Relaxed structures: ZrIrAs

One point defect at a time was put into ZrIrAs: As vacancy; As-on-Zr antisite. The perfect cell has 48 atoms. Its lattice was held, and the atoms relaxed.

A neutral As vacancy in ZrIrAs (F-43m), 48-atom cell, relaxed in r2SCAN:
{"group": "I-43m", "cell": {"a": 12.247}, "sites": [["As", "6b", 0, 0, 0.5], ["As", "24g", 0.0017, 0.2498, 0.2498], ["Ir", "8c", 0.1296, 0.1296, 0.8704], ["Ir", "24g", 0.1241, 0.1241, 0.3747], ["Zr", "8c", 0.2498, 0.2498, 0.7502], ["Zr", "12d", 0, 0.25, 0.5], ["Zr", "12e", 0, 0, 0.2481]]}

A neutral As vacancy in ZrIrAs (F-43m), 48-atom cell, relaxed in PBEsol:
{"group": "I-43m", "cell": {"a": 12.177}, "sites": [["As", "6b", 0, 0, 0.5], ["As", "24g", 0.0015, 0.2499, 0.2499], ["Ir", "8c", 0.1296, 0.1296, 0.8704], ["Ir", "24g", 0.1241, 0.1241, 0.3747], ["Zr", "8c", 0.2499, 0.2499, 0.7501], ["Zr", "12d", 0, 0.25, 0.5], ["Zr", "12e", 0, 0, 0.2478]]}

A neutral As-on-Zr antisite in ZrIrAs (F-43m), 48-atom cell, relaxed in r2SCAN:
{"group": "I-43m", "cell": {"a": 12.247}, "sites": [["As", "2a", 0, 0, 0], ["As", "8c", 0.2472, 0.2472, 0.2472], ["As", "12d", 0, 0.25, 0.5], ["As", "12e", 0, 0, 0.2559], ["Ir", "8c", 0.1193, 0.1193, 0.1193], ["Ir", "24g", 0.1245, 0.3735, 0.3735], ["Zr", "6b", 0, 0, 0.5], ["Zr", "24g", 0.0013, 0.248, 0.752]]}

A neutral As-on-Zr antisite in ZrIrAs (F-43m), 48-atom cell, relaxed in PBEsol:
{"group": "I-43m", "cell": {"a": 12.177}, "sites": [["As", "2a", 0, 0, 0], ["As", "8c", 0.2473, 0.2473, 0.2473], ["As", "12d", 0, 0.25, 0.5], ["As", "12e", 0, 0, 0.2555], ["Ir", "8c", 0.1196, 0.1196, 0.1196], ["Ir", "24g", 0.1245, 0.3735, 0.3735], ["Zr", "6b", 0, 0, 0.5], ["Zr", "24g", 0.0012, 0.2481, 0.7519]]}
